Orthorhombic In5AlP3Sb3 from first principles

In5AlP3Sb3 was derived from In5AlAs3Sb3 (Amm2; itself made from InSb by substitution) by replacing As by P.

Method
Structure relaxed by PBEsol in our DFT code. Also run on that structure: the hybrid HSE06 (our DFT code). Relaxed separately: the machine-learned potential MACE-MPA-0.

Computing times, on virtual CPUs of a shared AMD EPYC server
Method | k-points | One run
PBEsol (our DFT code) | 2×8×8 | 98 s on 1 CPU
r2SCAN (VASP) | 2×8×8 | not given
HSE06 (our DFT code) | 2×8×8 | 2.6 min on 6 CPUs
HSE03 (our DFT code) | 2×8×8 | 2.8 min on 6 CPUs
MACE-MPA-0 | n/a | under 1 s on 1 CPU
One run is the wall time to compute the 12-atom cell from scratch, at fixed geometry with those k-points, plus any analysis of its bands, orbitals and charges, which differs between methods.

The formation energy's elemental references include orthorhombic P. HSE06 tends to make a metal's bands too wide and its moments too large, so a GGA is often nearer to measurement. The density of states is a broadened average over interpolated bands, and can be 20% or more from the value at the Fermi level itself.

Properties
Property | Method and value
Formation energy (eV/atom) | PBEsol gives 0.036, MACE-MPA-0 gives 0.034
Volume per atom (Å³) | PBEsol gives 23.55, MACE-MPA-0 gives 24.95
Bulk modulus (GPa) | PBEsol gives 59, MACE-MPA-0 gives 52
Density of states within 0.4 eV of E_F (states/eV per atom) | PBEsol gives 0.36, HSE06 gives 0.29

It has no band gap in PBEsol. It has none in HSE06 or HSE03 either. PBEsol in the program VASP has no result, as its relaxation didn't settle in 14 steps.

Stability
At 0 K, PBEsol finds no imaginary vibration at the zone centre. In PBEsol it is unstable against its elements.

Structure
The crystal is orthorhombic (Amm2). Its primitive cell in POSCAR format:
In5AlP3Sb3
1.0
17.657 0 0
0 2.7966 2.8613
0 -2.7966 2.8613
Al P In Sb
1 3 5 3
Direct
0.5 0.2242 0.2242
0 0.4458 0.4458
0.8359 0.9608 0.9608
0.1641 0.9608 0.9608
0 0.9497 0.9497
0.3551 0.4483 0.4483
0.8489 0.4612 0.4612
0.1511 0.4612 0.4612
0.6449 0.4483 0.4483
0.5 0.7435 0.7435
0.3093 0.948 0.948
0.6907 0.948 0.948